Relaxed structures: CdZnSe2

Biaxial strain was applied to CdZnSe2 in the (001) plane. Positive strain is tensile. The atoms and the rest of the lattice relaxed, so that the only stress is the imposed one.

CdZnSe2 (P-4m2), -2% biaxial strain in the (001) plane, relaxed in r2SCAN (VASP):
{"group": "P-4m2", "cell": {"a": 4.065, "c": 6.117}, "sites": [["Cd", "1a", 0, 0, 0], ["Se", "2g", 0, 0.5, 0.2738], ["Zn", "1c", 0.5, 0.5, 0.5]]}

CdZnSe2 (P-4m2), -2% biaxial strain in the (001) plane, relaxed in PBEsol (Quantum ESPRESSO):
{"group": "P-4m2", "cell": {"a": 4.041, "c": 6.061}, "sites": [["Cd", "1a", 0, 0, 0], ["Se", "2g", 0, 0.5, 0.2733], ["Zn", "1c", 0.5, 0.5, 0.5]]}

CdZnSe2 (P-4m2), -2% biaxial strain in the (001) plane, relaxed in LDA (GPAW):
{"group": "P-4m2", "cell": {"a": 3.988, "c": 5.979}, "sites": [["Cd", "1a", 0, 0, 0], ["Se", "2g", 0, 0.5, 0.2731], ["Zn", "1c", 0.5, 0.5, 0.5]]}

CdZnSe2 (P-4m2), -1% biaxial strain in the (001) plane, relaxed in r2SCAN (VASP):
{"group": "P-4m2", "cell": {"a": 4.106, "c": 6.044}, "sites": [["Cd", "1a", 0, 0, 0], ["Se", "2g", 0, 0.5, 0.2739], ["Zn", "1c", 0.5, 0.5, 0.5]]}

CdZnSe2 (P-4m2), -1% biaxial strain in the (001) plane, relaxed in PBEsol (Quantum ESPRESSO):
{"group": "P-4m2", "cell": {"a": 4.082, "c": 5.985}, "sites": [["Cd", "1a", 0, 0, 0], ["Se", "2g", 0, 0.5, 0.2734], ["Zn", "1c", 0.5, 0.5, 0.5]]}

CdZnSe2 (P-4m2), -1% biaxial strain in the (001) plane, relaxed in LDA (GPAW):
{"group": "P-4m2", "cell": {"a": 4.028, "c": 5.905}, "sites": [["Cd", "1a", 0, 0, 0], ["Se", "2g", 0, 0.5, 0.2733], ["Zn", "1c", 0.5, 0.5, 0.5]]}

CdZnSe2 (P-4m2), +1% biaxial strain in the (001) plane, relaxed in LDA (GPAW):
{"group": "P-4m2", "cell": {"a": 4.11, "c": 5.752}, "sites": [["Cd", "1a", 0, 0, 0], ["Se", "2g", 0, 0.5, 0.2736], ["Zn", "1c", 0.5, 0.5, 0.5]]}

CdZnSe2 (P-4m2), +2% biaxial strain in the (001) plane, relaxed in LDA (GPAW):
{"group": "P-4m2", "cell": {"a": 4.151, "c": 5.673}, "sites": [["Cd", "1a", 0, 0, 0], ["Se", "2g", 0, 0.5, 0.2738], ["Zn", "1c", 0.5, 0.5, 0.5]]}

CdZnSe2 (P-4m2), +2% biaxial strain in the (001) plane, other dimensions held, relaxed in r2SCAN (VASP):
{"group": "P-4m2", "cell": {"a": 4.231, "c": 5.967}, "sites": [["Cd", "1a", 0, 0, 0], ["Se", "2g", 0, 0.5, 0.2738], ["Zn", "1c", 0.5, 0.5, 0.5]]}

CdZnSe2 (P-4m2), +2% biaxial strain in the (001) plane, other dimensions held, relaxed in PBEsol (Quantum ESPRESSO):
{"group": "P-4m2", "cell": {"a": 4.206, "c": 5.909}, "sites": [["Cd", "1a", 0, 0, 0], ["Se", "2g", 0, 0.5, 0.2733], ["Zn", "1c", 0.5, 0.5, 0.5]]}

CdZnSe2 (P-4m2), +2% biaxial strain in the (001) plane, other dimensions held, relaxed in LDA (GPAW):
{"group": "P-4m2", "cell": {"a": 4.151, "c": 5.831}, "sites": [["Cd", "1a", 0, 0, 0], ["Se", "2g", 0, 0.5, 0.2732], ["Zn", "1c", 0.5, 0.5, 0.5]]}
